Relaxed structures: Pt3PdZn4

Biaxial strain was applied to Pt3PdZn4 in the (001) plane. Positive strain is tensile. Indices refer to the conventional cell of the ordered crystal (Pmm2). On the tetragonal axes of the simpler crystal in which Zn and Pd aren't told apart, (001) is of the type {001}. The atoms and the rest of the lattice relaxed, so that the only stress is the imposed one.

Pt3PdZn4 (Pmm2), relaxed in PBEsol (VASP):
{"group": "Pmm2", "cell": {"a": 3.82, "b": 3.949, "c": 7.488}, "sites": [["Pd", "1a", 0, 0, 0.4932], ["Pt", "1b", 0, 0.5, 0.2335], ["Pt", "1b", 0, 0.5, 0.7556], ["Pt", "1c", 0.5, 0, 0.7607], ["Zn", "1a", 0, 0, 0.9974], ["Zn", "1c", 0.5, 0, 0.2578], ["Zn", "1d", 0.5, 0.5, 0.508], ["Zn", "1d", 0.5, 0.5, 0.9937]]}

Pt3PdZn4 (Pmm2), +0.75% biaxial strain in the (001) plane, relaxed in PBEsol (VASP):
{"group": "Pmm2", "cell": {"a": 3.849, "b": 3.979, "c": 7.409}, "sites": [["Pd", "1a", 0, 0, 0.4928], ["Pt", "1b", 0, 0.5, 0.2335], ["Pt", "1b", 0, 0.5, 0.7562], ["Pt", "1c", 0.5, 0, 0.7605], ["Zn", "1a", 0, 0, 0.9974], ["Zn", "1c", 0.5, 0, 0.2577], ["Zn", "1d", 0.5, 0.5, 0.5082], ["Zn", "1d", 0.5, 0.5, 0.9937]]}

Pt3PdZn4 (Pmm2), +1.5% biaxial strain in the (001) plane, relaxed in PBEsol (VASP):
{"group": "Pmm2", "cell": {"a": 3.878, "b": 4.009, "c": 7.326}, "sites": [["Pd", "1a", 0, 0, 0.4923], ["Pt", "1b", 0, 0.5, 0.2332], ["Pt", "1b", 0, 0.5, 0.7568], ["Pt", "1c", 0.5, 0, 0.7605], ["Zn", "1a", 0, 0, 0.9974], ["Zn", "1c", 0.5, 0, 0.2577], ["Zn", "1d", 0.5, 0.5, 0.5084], ["Zn", "1d", 0.5, 0.5, 0.9938]]}

Pt3PdZn4 (Pmm2), +2.25% biaxial strain in the (001) plane, relaxed in PBEsol (VASP):
{"group": "Pmm2", "cell": {"a": 3.906, "b": 4.038, "c": 7.243}, "sites": [["Pd", "1a", 0, 0, 0.4917], ["Pt", "1b", 0, 0.5, 0.2327], ["Pt", "1b", 0, 0.5, 0.7574], ["Pt", "1c", 0.5, 0, 0.7606], ["Zn", "1a", 0, 0, 0.9974], ["Zn", "1c", 0.5, 0, 0.2577], ["Zn", "1d", 0.5, 0.5, 0.5086], ["Zn", "1d", 0.5, 0.5, 0.9938]]}

Pt3PdZn4 (Pmm2), +2.25% biaxial strain in the (001) plane, other dimensions held, relaxed in PBEsol (VASP):
{"group": "Pmm2", "cell": {"a": 3.906, "b": 4.038, "c": 7.487}, "sites": [["Pd", "1a", 0, 0, 0.4926], ["Pt", "1b", 0, 0.5, 0.2318], ["Pt", "1b", 0, 0.5, 0.7564], ["Pt", "1c", 0.5, 0, 0.7603], ["Zn", "1a", 0, 0, 0.9952], ["Zn", "1c", 0.5, 0, 0.2604], ["Zn", "1d", 0.5, 0.5, 0.5113], ["Zn", "1d", 0.5, 0.5, 0.992]]}
